Relaxed structures: PbSnSe2Te

In PbSnSe2Te, every Pb atom was replaced by Ge, Sr, Cd or Ba. Each began in the structure of PbSnSe2Te, and the atoms and the lattice relaxed within its symmetry.

CdSnSe2Te (R3m), held on the lattice of PbSnSe2Te, relaxed in rVV10:
{"group": "R3m", "cell": {"a": 4.235, "c": 29.12}, "sites": [["Cd", "3a", 0, 0, 0.5988], ["Se", "3a", 0, 0, 0.0084], ["Se", "3a", 0, 0, 0.2275], ["Sn", "3a", 0, 0, 0.4005], ["Te", "3a", 0, 0, 0.794]]}
